Relaxed structures: YPb3

Films of YPb3 with (111) faces were cut to different thicknesses. Each has the bulk's composition, and bare surfaces. The in-plane lattice was held at the bulk's, and all atoms relaxed.

The (111) surface of YPb3 (Pm-3m), 8.5 Å film, relaxed in PBE:
12
Lattice="6.9276 0 0 -3.4638 5.9994 0 0 0 18.6567" pbc="T T F"
Pb 0 2.033 6.408
Pb -1.704 4.983 6.408
Pb 1.704 4.983 6.408
Y 3.464 2 6.831
Pb 1.732 1 9.328
Pb 5.196 1 9.328
Y 0 4 9.328
Pb 3.464 4 9.328
Y 0 0 11.826
Pb -1.704 3.016 12.249
Pb 1.704 3.016 12.249
Pb 0 5.967 12.249

The (111) surface of YPb3 (Pm-3m), 8.5 Å film, relaxed in r2SCAN:
12
Lattice="6.8738 0 0 -3.4369 5.9529 0 0 0 18.6567" pbc="T T F"
Pb 0 2.032 6.423
Pb -1.677 4.937 6.423
Pb 1.677 4.937 6.423
Y 3.437 1.984 6.844
Pb 1.718 0.992 9.328
Pb 5.155 0.992 9.328
Y 0 3.969 9.328
Pb 3.437 3.969 9.328
Y 0 0 11.812
Pb -1.677 3 12.233
Pb 1.677 3 12.233
Pb 0 5.905 12.233

The (111) surface of YPb3 (Pm-3m), 11.3 Å film, relaxed in PBE:
16
Lattice="6.9276 0 0 -3.4638 5.9994 0 0 0 21.4851" pbc="T T F"
Pb 0 2.066 6.417
Pb -1.675 4.966 6.417
Pb 1.675 4.966 6.417
Y 3.464 2 6.846
Pb 1.686 0.974 9.299
Pb 5.241 0.974 9.299
Pb 3.464 4.052 9.299
Y 0 4 9.477
Y 0 0 12.008
Pb -1.686 3.026 12.186
Pb 1.686 3.026 12.186
Pb 0 5.947 12.186
Y 3.464 2 14.64
Pb 0 1.934 15.068
Pb -1.789 5.033 15.068
Pb 1.789 5.033 15.068

The (111) surface of YPb3 (Pm-3m), 11.3 Å film, relaxed in r2SCAN:
16
Lattice="6.8738 0 0 -3.4369 5.9529 0 0 0 21.4851" pbc="T T F"
Pb 0 2.074 6.454
Pb -1.64 4.916 6.454
Pb 1.64 4.916 6.454
Y 3.437 1.984 6.886
Pb 1.668 0.963 9.3
Pb 5.206 0.963 9.3
Pb 3.437 4.027 9.3
Y 0 3.969 9.507
Y 0 0 11.979
Pb -1.668 3.006 12.185
Pb 1.668 3.006 12.185
Pb 0 5.894 12.185
Y 3.437 1.984 14.599
Pb 0 1.894 15.031
Pb -1.796 5.006 15.031
Pb 1.796 5.006 15.031

The (111) surface of YPb3 (Pm-3m), 14.1 Å film, relaxed in PBE:
20
Lattice="6.9276 0 0 -3.4638 5.9994 0 0 0 24.3134" pbc="T T F"
Pb 0 2.079 6.431
Pb -1.663 4.96 6.431
Pb 1.663 4.96 6.431
Y 3.464 2 6.856
Pb 1.68 0.97 9.325
Pb 5.247 0.97 9.325
Pb 3.464 4.059 9.325
Y 0 4 9.509
Y 0 0 12.157
Pb 3.464 0 12.157
Pb -1.732 3 12.157
Pb 1.732 3 12.157
Y 3.464 2 14.804
Pb 0 1.94 14.989
Pb -1.783 5.029 14.989
Pb 1.783 5.029 14.989
Y 0 4 17.458
Pb 1.8 1.039 17.882
Pb 5.127 1.039 17.882
Pb 3.464 3.921 17.882

The (111) surface of YPb3 (Pm-3m), 14.1 Å film, relaxed in r2SCAN:
20
Lattice="6.8738 0 0 -3.4369 5.9529 0 0 0 24.3134" pbc="T T F"
Pb 0 2.089 6.468
Pb -1.628 4.908 6.468
Pb 1.628 4.908 6.468
Y 3.437 1.984 6.901
Pb 1.662 0.96 9.343
Pb 5.212 0.96 9.343
Pb 3.437 4.034 9.343
Y 0 3.969 9.547
Y 0 0 12.157
Pb 3.437 0 12.157
Pb -1.718 2.976 12.157
Pb 1.718 2.976 12.157
Y 3.437 1.984 14.766
Pb 0 1.919 14.971
Pb -1.775 4.993 14.971
Pb 1.775 4.993 14.971
Y 0 3.969 17.412
Pb 1.809 1.045 17.845
Pb 5.064 1.045 17.845
Pb 3.437 3.864 17.845

The (111) surface of YPb3 (Pm-3m), 17.0 Å film, relaxed in PBE:
24
Lattice="6.9276 0 0 -3.4638 5.9994 0 0 0 27.1418" pbc="T T F"
Pb 0 2.07 6.407
Pb -1.671 4.965 6.407
Pb 1.671 4.965 6.407
Y 3.464 2 6.832
Pb 1.676 0.968 9.3
Pb 5.252 0.968 9.3
Pb 3.464 4.064 9.3
Y 0 4 9.434
Y 0 0 12.092
Pb 3.464 0.008 12.176
Pb 1.739 2.996 12.176
Pb 5.188 2.996 12.176
Pb 0 1.991 14.965
Y 3.464 2 15.05
Pb -1.739 5.004 14.965
Pb 1.739 5.004 14.965
Y 0 4 17.708
Pb 1.788 1.032 17.842
Pb 5.14 1.032 17.842
Pb 3.464 3.935 17.842
Y 0 0 20.31
Pb -1.671 3.035 20.735
Pb 1.671 3.035 20.735
Pb 0 5.929 20.735

The (111) surface of YPb3 (Pm-3m), 17.0 Å film, relaxed in r2SCAN:
24
Lattice="6.8738 0 0 -3.4369 5.9529 0 0 0 27.1418" pbc="T T F"
Pb 0 2.075 6.467
Pb -1.64 4.915 6.467
Pb 1.64 4.915 6.467
Y 3.437 1.984 6.9
Pb 1.653 0.955 9.332
Pb 5.22 0.955 9.332
Pb 3.437 4.044 9.332
Y 0 3.969 9.498
Y 0 0 12.119
Pb 3.437 0.01 12.192
Pb 1.727 2.972 12.192
Pb 5.147 2.972 12.192
Pb 0 1.975 14.949
Pb -1.727 4.966 14.949
Pb 1.727 4.966 14.949
Y 3.437 1.984 15.023
Y 0 3.969 17.644
Pb 1.784 1.03 17.81
Pb 5.09 1.03 17.81
Pb 3.437 3.893 17.81
Y 0 0 20.241
Pb -1.64 3.022 20.675
Pb 1.64 3.022 20.675
Pb 0 5.862 20.675
